Computed properties of Nb2Zn (P4/nmm)

Nb2Zn was derived from Nb2Pd (P4/nmm) by replacing Pd by Zn.

Method
We optimised the atoms and lattice with plane-wave r2SCAN in our DFT code, keeping the symmetry. For comparison we relaxed it with the hybrid HSE06 (our DFT code), PBEsol (our DFT code) and the machine-learned potential PET-OMAD-S.

Computing times, on virtual CPUs of a shared AMD EPYC server
Method | k-points | One run
r2SCAN (our DFT code) | 11×11×4 | 40 s on 1 CPU
r2SCAN (VASP) | 11×11×4 | not given
PBEsol (our DFT code) | 11×11×4 | 24 s on 1 CPU
HSE06 (our DFT code) | 9×9×3 | 53 s on 2 CPUs
HSEsol (our DFT code) | 9×9×3 | 45 s on 2 CPUs
PET-OMAD-S | n/a | under 1 s on 1 CPU
One run is the wall time to compute the 6-atom cell from scratch, at fixed geometry with those k-points, plus any analysis of its bands, orbitals and charges, which differs between methods.

HSE06 tends to make a metal's bands too wide and its moments too large, so a GGA is often nearer to measurement. The density of states is a broadened average over interpolated bands, and can be 20% or more from the value at the Fermi level itself.

Structure
The crystal is tetragonal, P4/nmm (No. 129, origin choice 1), with a = 3.394 Å, c = 8.861 Å. Its sites are Nb 2c (1/2, 0, 0.093), 2c (0, 1/2, 0.256); Zn 2c (1/2, 0, 0.423).

Properties
Property | r2SCAN | HSE06 | PBEsol | PET-OMAD-S
Formation energy (eV/atom) | 0.077 | 0.087 | 0.083 | 0.053
Volume per atom (Å³) | 17.02 | 17.08 | 16.59 | 16.62
Bulk modulus (GPa) | n/a | 140 | n/a | 133
Density of states at E_F (states/eV per atom) | 0.87 | 0.73 | 0.92 | n/a
Highest phonon at Γ (cm⁻¹) | 211 | 219 | 213 | 204

It has no band gap in r2SCAN, and the states at the Fermi level are mainly Nb d. It has none in HSE06 or HSEsol either.

Stability
At 0 K, r2SCAN finds no imaginary vibration at the zone centre, though PET-OMAD-S finds it unstable, with imaginary vibration in a supercell of 24 atoms (down to 41i cm⁻¹). In r2SCAN it is unstable against its elements.